Relaxed structures: CuHg2GaTeS3

In CuHg2GaTeS3, every Ga atom was replaced by Al or In. Each began in the structure of CuHg2GaTeS3, and the atoms and the lattice relaxed within its symmetry.

CuHg2GaTeS3 (P1), relaxed in BEEF-vdW (VASP):
8
Lattice="-2.9076 2.985 5.7326 3.0592 -2.9516 5.7924 2.9212 2.9652 -5.7156" pbc="T T T"
Te 4.493 1.179 -1.325
S 1.258 1.525 1.426
Ga -0.087 2.917 2.745
Hg 3.024 0.134 2.931
S -1.448 1.756 4.263
Hg 0.029 0.14 5.738
Cu -2.705 2.849 5.931
S 1.823 1.496 7.214

CuHg2GaTeS3 (P1), relaxed in LDA (VASP):
8
Lattice="-2.7975 2.8664 5.5569 2.929 -2.8382 5.6095 2.8146 2.8553 -5.5425" pbc="T T T"
Te 4.333 1.164 -1.277
S 1.225 1.442 1.364
Ga -0.081 2.798 2.686
Hg 2.92 0.128 2.785
S -1.416 1.655 4.153
Hg 0.005 0.146 5.604
Cu -2.611 2.736 5.722
S 1.732 1.461 6.974

CuHg2GaTeS3 (P1), relaxed in r2SCAN+SOC (our DFT code):
8
Lattice="-2.8372 2.9092 5.6269 2.9777 -2.8813 5.6841 2.8548 2.8989 -5.6127" pbc="T T T"
Te 4.385 1.188 -1.303
S 1.246 1.475 1.391
Ga -0.078 2.842 2.709
Hg 2.958 0.137 2.848
S -1.416 1.679 4.188
Hg 0.013 0.147 5.669
Cu -2.648 2.772 5.798
S 1.758 1.464 7.076

CuHg2GaTeS3 (P1), relaxed in HISS+SOC (our DFT code):
8
Lattice="-2.8224 2.8919 5.6762 2.9197 -2.845 5.7025 2.8539 2.8768 -5.6522" pbc="T T T"
Te 4.333 1.225 -1.345
S 1.265 1.499 1.427
Ga -0.073 2.826 2.74
Hg 2.943 0.133 2.849
S -1.395 1.651 4.193
Hg -0.024 0.145 5.709
Cu -2.651 2.765 5.845
S 1.681 1.442 7.127

CuHg2AlTeS3 (P1), relaxed in PBEsol (our DFT code):
8
Lattice="-2.8097 2.8883 5.5904 2.9583 -2.8459 5.6444 2.8302 2.8664 -5.5687" pbc="T T T"
Te 4.351 1.162 -1.297
S 1.233 1.456 1.387
Al -0.087 2.806 2.669
Hg 2.949 0.15 2.848
S -1.393 1.687 4.166
Hg 0.023 0.147 5.64
Cu -2.626 2.758 5.759
S 1.75 1.469 7.033

CuHg2AlTeS3 (P1), relaxed in BEEF-vdW (VASP):
8
Lattice="-2.8944 2.9811 5.704 3.0613 -2.9293 5.7618 2.9102 2.9451 -5.6776" pbc="T T T"
Te 4.459 1.157 -1.335
S 1.24 1.534 1.439
Al -0.096 2.893 2.696
Hg 3.032 0.145 2.967
S -1.406 1.783 4.216
Hg 0.045 0.142 5.727
Cu -2.698 2.858 5.894
S 1.843 1.484 7.196

CuHg2AlTeS3 (P1), relaxed in HSE06 (our DFT code):
8
Lattice="-2.8361 2.9157 5.6826 2.9593 -2.8599 5.7173 2.8657 2.8899 -5.6541" pbc="T T T"
Te 4.358 1.199 -1.346
S 1.255 1.509 1.437
Al -0.083 2.834 2.713
Hg 2.968 0.144 2.898
S -1.382 1.696 4.194
Hg 0.006 0.147 5.717
Cu -2.662 2.797 5.853
S 1.731 1.456 7.153

CuHg2AlTeS3 (P1), relaxed in HISS+SOC (our DFT code):
8
Lattice="-2.8164 2.8917 5.6693 2.9234 -2.8333 5.6947 2.8492 2.8665 -5.6394" pbc="T T T"
Te 4.318 1.212 -1.35
S 1.26 1.504 1.436
Al -0.084 2.809 2.71
Hg 2.944 0.142 2.878
S -1.371 1.665 4.178
Hg -0.006 0.148 5.707
Cu -2.646 2.773 5.835
S 1.69 1.443 7.131

CuHg2InTeS3 (P1), relaxed in PBEsol (our DFT code):
8
Lattice="-2.8941 2.9217 5.7697 2.9884 -2.9459 5.8307 2.8872 2.9387 -5.7819" pbc="T T T"
Te 4.539 1.276 -1.278
S 1.334 1.394 1.357
Hg 2.977 0.106 2.839
In -0.099 2.867 2.802
S -1.55 1.605 4.403
Hg -0.036 0.106 5.774
Cu -2.721 2.767 5.955
S 1.654 1.532 7.173

CuHg2InTeS3 (P1), relaxed in BEEF-vdW (VASP):
8
Lattice="-2.9731 3.0098 5.913 3.0913 -3.0339 5.9858 2.972 3.0325 -5.9251" pbc="T T T"
Te 4.672 1.29 -1.307
S 1.364 1.464 1.411
Hg 3.052 0.098 2.934
In -0.095 2.963 2.866
S -1.582 1.688 4.493
Hg -0.016 0.11 5.863
Cu -2.779 2.849 6.145
S 1.741 1.561 7.378

CuHg2InTeS3 (P1), relaxed in LDA (VASP):
8
Lattice="-2.8713 2.8978 5.7277 2.962 -2.9182 5.785 2.8645 2.9112 -5.738" pbc="T T T"
Te 4.502 1.263 -1.27
S 1.318 1.379 1.345
Hg 2.957 0.106 2.817
In -0.099 2.842 2.782
S -1.539 1.595 4.373
Hg -0.037 0.104 5.742
Cu -2.703 2.748 5.905
S 1.642 1.524 7.116

CuHg2InTeS3 (P1), relaxed in r2SCAN+SOC (our DFT code):
8
Lattice="-2.9115 2.9398 5.8015 3.0141 -2.9669 5.8682 2.9046 2.9598 -5.8152" pbc="T T T"
Te 4.561 1.288 -1.289
S 1.348 1.414 1.377
In -0.096 2.886 2.816
Hg 2.992 0.103 2.861
S -1.549 1.615 4.415
Hg -0.03 0.109 5.795
Cu -2.735 2.783 5.996
S 1.671 1.527 7.23

CuHg2InTeS3 (P1), relaxed in HSE06 (our DFT code):
8
Lattice="-2.9189 2.9501 5.8409 3.0018 -2.9582 5.8884 2.9258 2.965 -5.8451" pbc="T T T"
Te 4.555 1.311 -1.319
S 1.367 1.449 1.402
In -0.087 2.899 2.837
Hg 2.999 0.107 2.88
S -1.534 1.617 4.414
Hg -0.043 0.112 5.827
Cu -2.753 2.8 6.037
S 1.645 1.521 7.279

CuHg2InTeS3 (P1), relaxed in HISS+SOC (our DFT code):
8
Lattice="-2.897 2.9269 5.8132 2.9662 -2.928 5.8506 2.9083 2.9391 -5.814" pbc="T T T"
Te 4.507 1.322 -1.325
S 1.367 1.445 1.401
In -0.085 2.874 2.825
Hg 2.978 0.111 2.859
S -1.514 1.589 4.381
Hg -0.055 0.114 5.813
Cu -2.737 2.779 5.998
S 1.608 1.506 7.243

CuHg2InTeS3 (P1), held on the lattice of CuHg2GaTeS3, relaxed in r2SCAN (our DFT code):
8
Lattice="-2.8451 2.9178 5.6239 2.9904 -2.8905 5.6837 2.8613 2.9067 -5.6101" pbc="T T T"
Te 4.522 1.243 -1.234
S 1.321 1.416 1.314
In -0.085 2.87 2.744
Hg 2.941 0.17 2.788
S -1.509 1.584 4.284
Hg 0.041 0.135 5.63
Cu -2.651 2.749 5.825
S 1.668 1.566 7.021

CuHg2InTeS3 (P1), held on the lattice of CuHg2GaTeS3, relaxed in PBEsol (our DFT code):
8
Lattice="-2.8206 2.8909 5.5989 2.955 -2.8648 5.654 2.8365 2.8806 -5.5856" pbc="T T T"
Te 4.49 1.232 -1.227
S 1.31 1.399 1.297
In -0.092 2.847 2.732
Hg 2.912 0.173 2.768
S -1.505 1.561 4.274
Hg 0.035 0.128 5.612
Cu -2.625 2.719 5.799
S 1.634 1.567 6.974

CuHg2InTeS3 (P1), held on the lattice of CuHg2GaTeS3, relaxed in BEEF-vdW (VASP):
8
Lattice="-2.9076 2.9844 5.7328 3.0596 -2.9513 5.7928 2.9218 2.9654 -5.7159" pbc="T T T"
Te 4.62 1.243 -1.244
S 1.348 1.465 1.352
In -0.088 2.939 2.793
Hg 2.995 0.149 2.851
S -1.552 1.65 4.358
Hg 0.044 0.143 5.684
Cu -2.692 2.814 5.974
S 1.715 1.593 7.157

CuHg2InTeS3 (P1), held on the lattice of CuHg2GaTeS3, relaxed in HSE06 (our DFT code):
8
Lattice="-2.8455 2.9167 5.6949 2.9582 -2.8753 5.7316 2.873 2.903 -5.6738" pbc="T T T"
Te 4.491 1.278 -1.264
S 1.345 1.435 1.354
Hg 2.953 0.147 2.811
In -0.074 2.868 2.78
S -1.509 1.59 4.308
Hg -0.005 0.143 5.689
Cu -2.661 2.764 5.899
S 1.629 1.548 7.09

CuHg2InTeS3 (P1), held on the lattice of CuHg2GaTeS3, relaxed in HISS+SOC (our DFT code):
8
Lattice="-2.8226 2.8922 5.6746 2.9207 -2.8455 5.7014 2.8535 2.8767 -5.6507" pbc="T T T"
Te 4.44 1.289 -1.271
S 1.34 1.426 1.356
Hg 2.935 0.146 2.794
In -0.071 2.843 2.77
S -1.49 1.567 4.281
Hg -0.023 0.143 5.682
Cu -2.644 2.741 5.866
S 1.595 1.531 7.059
